Relaxed structures: TiCoAl2

In TiCoAl2, every Co atom was replaced by Nb or Rh. Each began in the structure of TiCoAl2, and the atoms and the lattice relaxed within its symmetry.

TiNbAl2 (R-3m), held on the lattice of TiCoAl2, relaxed in PBE (VASP):
{"group": "R-3m", "cell": {"a": 2.798, "c": 25.764}, "sites": [["Al", "6c", 0, 0, 0.2512], ["Nb", "3b", 0, 0, 0.5], ["Ti", "3a", 0, 0, 0]]}
